Relaxed structures: MgAl2GeN4

In MgAl2GeN4, every Al atom was replaced by B or Sc. Each began in the structure of MgAl2GeN4, and the atoms and the lattice relaxed within its symmetry.

MgAl2GeN4 (I-42m), relaxed in HSE06 (VASP):
{"group": "I-42m", "cell": {"a": 4.496, "c": 8.698}, "sites": [["Al", "4d", 0, 0.5, 0.25], ["Ge", "2b", 0, 0, 0.5], ["Mg", "2a", 0, 0, 0], ["N", "8i", 0.2313, 0.2313, 0.6311]]}

MgAl2GeN4 (I-42m), relaxed in PBEsol (GPAW):
{"group": "I-42m", "cell": {"a": 4.522, "c": 8.74}, "sites": [["Al", "4d", 0, 0.5, 0.25], ["Ge", "2b", 0, 0, 0.5], ["Mg", "2a", 0, 0, 0], ["N", "8i", 0.2326, 0.2326, 0.6314]]}

MgAl2GeN4 (I-42m), relaxed in SG4 (VASP):
{"group": "I-42m", "cell": {"a": 4.503, "c": 8.692}, "sites": [["Al", "4d", 0, 0.5, 0.25], ["Ge", "2b", 0, 0, 0.5], ["Mg", "2a", 0, 0, 0], ["N", "8i", 0.2318, 0.2318, 0.6314]]}

MgAl2GeN4 (I-42m), relaxed in LDA (Quantum ESPRESSO):
{"group": "I-42m", "cell": {"a": 4.476, "c": 8.66}, "sites": [["Al", "4d", 0, 0.5, 0.25], ["Ge", "2b", 0, 0, 0.5], ["Mg", "2a", 0, 0, 0], ["N", "8i", 0.2321, 0.2321, 0.6311]]}

MgB2GeN4 (I-42m), relaxed in HSE06 (VASP):
{"group": "I-42m", "cell": {"a": 4.004, "c": 8.378}, "sites": [["B", "4d", 0, 0.5, 0.25], ["Ge", "2b", 0, 0, 0.5], ["Mg", "2a", 0, 0, 0], ["N", "8i", 0.2387, 0.2387, 0.65]]}

MgB2GeN4 (I-42m), relaxed in PBEsol (GPAW):
{"group": "I-42m", "cell": {"a": 4.007, "c": 8.45}, "sites": [["B", "4d", 0, 0.5, 0.25], ["Ge", "2b", 0, 0, 0.5], ["Mg", "2a", 0, 0, 0], ["N", "8i", 0.2405, 0.2405, 0.6513]]}

MgB2GeN4 (I-42m), relaxed in SG4 (VASP):
{"group": "I-42m", "cell": {"a": 3.997, "c": 8.41}, "sites": [["B", "4d", 0, 0.5, 0.25], ["Ge", "2b", 0, 0, 0.5], ["Mg", "2a", 0, 0, 0], ["N", "8i", 0.2394, 0.2394, 0.651]]}

MgB2GeN4 (I-42m), relaxed in LDA (Quantum ESPRESSO):
{"group": "I-42m", "cell": {"a": 3.976, "c": 8.369}, "sites": [["B", "4d", 0, 0.5, 0.25], ["Ge", "2b", 0, 0, 0.5], ["Mg", "2a", 0, 0, 0], ["N", "8i", 0.2396, 0.2396, 0.6507]]}
